Relaxed structures: Cr2Nb2C3

In Cr2Nb2C3, every Cr atom was replaced by Ru or W. Each began in the structure of Cr2Nb2C3, and the atoms and the lattice relaxed within its symmetry.

Cr2Nb2C3 (C2/m), relaxed in PBEsol (VASP):
{"group": "C2/m", "cell": {"a": 10.318, "b": 3.006, "c": 5.128, "beta": 109.46}, "sites": [["C", "2a", 0, 0, 0], ["C", "4i", 0.2438, 0, 0.743], ["Cr", "4i", 0.1554, 0, 0.3392], ["Nb", "4i", 0.112, 0.5, 0.8388]]}

Ru2Nb2C3 (C2/m), relaxed in PBEsol (VASP):
{"group": "C2/m", "cell": {"a": 10.232, "b": 3.208, "c": 5.168, "beta": 105.71}, "sites": [["C", "2a", 0, 0, 0], ["C", "4i", 0.2425, 0, 0.748], ["Nb", "4i", 0.114, 0.5, 0.8557], ["Ru", "4i", 0.156, 0, 0.3435]]}

Ru2Nb2C3 (C2/m), held on the lattice of Cr2Nb2C3, relaxed in r2SCAN (VASP):
{"group": "C2/m", "cell": {"a": 10.383, "b": 3.034, "c": 5.174, "beta": 109.62}, "sites": [["C", "2a", 0, 0, 0], ["C", "4i", 0.2397, 0, 0.7532], ["Nb", "4i", 0.1084, 0.5, 0.8377], ["Ru", "4i", 0.1553, 0, 0.3415]]}

Ru2Nb2C3 (C2/m), held on the lattice of Cr2Nb2C3, relaxed in PBEsol (VASP):
{"group": "C2/m", "cell": {"a": 10.318, "b": 3.006, "c": 5.128, "beta": 109.46}, "sites": [["C", "2a", 0, 0, 0], ["C", "4i", 0.2405, 0, 0.7548], ["Nb", "4i", 0.1081, 0.5, 0.8372], ["Ru", "4i", 0.1544, 0, 0.3423]]}
